Relaxed structures: Cs2LaAgI6

Films of Cs2LaAgI6 with (10-10) faces were cut to different thicknesses. Each has the bulk's composition, and bare surfaces. The in-plane lattice was held at the bulk's, and all atoms relaxed.

The (10-10) surface of Cs2LaAgI6 (P-3m1), 7.2 Å film, relaxed in PBEsol (Quantum ESPRESSO):
10
Lattice="8.3623 0 0 0 7.0554 0 0 0 18.0157" pbc="T T F"
I 4.181 1.571 6.583
Cs 0 1.726 7.12
I 1.982 5.296 7.657
I 6.381 5.296 7.657
Ag 4.181 0 9.008
La 4.181 3.528 9.008
I 1.982 1.759 10.359
I 6.381 1.759 10.359
Cs 0 5.33 10.896
I 4.181 5.484 11.433

The (10-10) surface of Cs2LaAgI6 (P-3m1), 14.5 Å film, relaxed in PBEsol (Quantum ESPRESSO):
20
Lattice="8.3623 0 0 0 7.0554 0 0 0 25.2619" pbc="T T F"
I 4.181 1.591 6.495
Cs 0 1.689 7.166
I 1.942 5.309 7.766
I 6.42 5.309 7.766
Ag 4.181 7.009 8.906
La 4.181 3.502 8.95
I 2.05 1.679 10.351
I 6.312 1.679 10.351
Cs 0 5.249 11.425
I 4.181 5.384 11.438
I 0 1.672 13.824
Cs 4.181 1.806 13.837
I 2.131 5.377 14.911
I 6.231 5.377 14.911
La 0 3.553 16.312
Ag 0 0.046 16.355
I 2.239 1.747 17.495
I 6.123 1.747 17.495
Cs 4.181 5.366 18.096
I 0 5.465 18.767

The (10-10) surface of Cs2LaAgI6 (P-3m1), 21.7 Å film, relaxed in PBEsol (Quantum ESPRESSO):
30
Lattice="8.3623 0 0 0 7.0554 0 0 0 32.508" pbc="T T F"
I 4.181 1.637 6.494
Cs 0 1.731 7.163
I 1.941 5.352 7.774
I 6.421 5.352 7.774
Ag 4.181 7.051 8.908
La 4.181 3.545 8.954
I 2.052 1.713 10.346
I 6.31 1.713 10.346
Cs 0 5.276 11.439
I 4.181 5.418 11.45
I 0 1.66 13.764
Cs 4.181 1.762 13.86
I 2.176 5.364 14.983
I 6.187 5.364 14.983
Ag 0 0 16.254
La 0 3.528 16.254
I 2.176 1.691 17.525
I 6.187 1.691 17.525
Cs 4.181 5.294 18.648
I 0 5.395 18.744
I 4.181 1.637 21.058
Cs 0 1.779 21.069
I 2.052 5.342 22.162
I 6.31 5.342 22.162
Ag 4.181 0.004 23.6
La 4.181 3.511 23.554
I 1.941 1.704 24.734
I 6.421 1.704 24.734
Cs 0 5.324 25.345
I 4.181 5.418 26.014
